Magnetic moments of Dy2Co3Si5 (C2/c)

The starting structure is Materials Project mp-15898.

VASP relaxed the atoms and the lattice in PBE, with PBE PAW potentials (Si, Co, Dy_3), a 520 eV cutoff, Gaussian smearing of 0.1 eV and 4×4×6 k-points along the computed cell's own vectors. The spins are collinear and spin–orbit coupling is left out, so no moment has an orbital part. An atom's moment is the part within a sphere round it, so the atoms' moments needn't add up to the cell's. In a test, a search of spin orders like the one below ended with antiparallel spins for three in four known antiferromagnets, and with parallel ones for seven in eight ferromagnets.

Computing times, on virtual CPUs of a shared server
Method | k-points | Work | Runs | Total CPU time
PBE (VASP) | 4×4×6 | 1 cell of 20 atoms, relaxed | 4 | 5 h
A total includes any relaxation, mostly from another method's geometry, and further runs for band edges, spin states, other properties or references, whose cells and meshes can differ.

The 4f electrons of Dy are frozen in the core, as in Dy³⁺, so no computed moment includes theirs. By Hund's rules the free ion has 10 μB, from spin and orbit together, and a crystal's field can lower that. The PBE formation energy is against the pure elements, each relaxed by the same method, and has no fitted corrections. In a test on known compounds, such values lay typically 0.05 eV per atom from measured enthalpies, and over 0.18 in one case of ten. It doesn't show whether the crystal is stable against other compounds.

Net spin moment of the 20-atom cell, without the 4f electrons of Dy: PBE gives 0.67 μB
Formation energy: PBE gives −0.776 eV/atom
Volume: PBE gives 14.79 Å³ per atom

In PBE the state given has parallel spins, and no gap or one of under 0.1 eV. Its spins started with sizes of 2.5 μB on Co. The crystal was first relaxed from a start with parallel spins, and two other patterns of signs were then tried at that geometry. The first state is the one given. The nearest other had no atom with a moment of 0.1 μB or more, with a net moment of 0.00 μB for this cell, and lay 3 meV per atom of Co above it. So small a difference leaves the true order open. The relaxation kept the symmetry of the atoms and their starting spins. Any distortions of under 0.02 Å were then averaged out.

The crystal is monoclinic (C2/c). Its 20-atom cell in POSCAR format:
Dy2Co3Si5
1.0
5.3753 -5.7074 0.0033
5.3753 5.7074 0.0033
-2.6423 0 4.8205
Si Co Dy
10 6 4
Direct
0.2295 0.7705 0.75
0.7705 0.2295 0.25
0.4887 0.5113 0.75
0.5113 0.4887 0.25
0.7855 0.2145 0.75
0.2145 0.7855 0.25
0.262 0.0635 0.6649
0.0635 0.262 0.1649
0.738 0.9365 0.3351
0.9365 0.738 0.8351
0.2628 0.5393 0.3742
0.0036 0.9964 0.25
0.5393 0.2628 0.8742
0.7372 0.4607 0.6258
0.4607 0.7372 0.1258
0.9964 0.0036 0.75
0.5978 0.8695 0.7361
0.1305 0.4022 0.7639
0.4022 0.1305 0.2639
0.8695 0.5978 0.2361

Spin moments in μB, without the 4f electrons of Dy, in the same order of atoms:
PBE: 0.00 0.00 0.00 0.00 0.00 0.00 0.00 0.00 0.00 0.00 0.02 0.31 0.02 0.02 0.02 0.31 0.00 0.00 0.00 0.00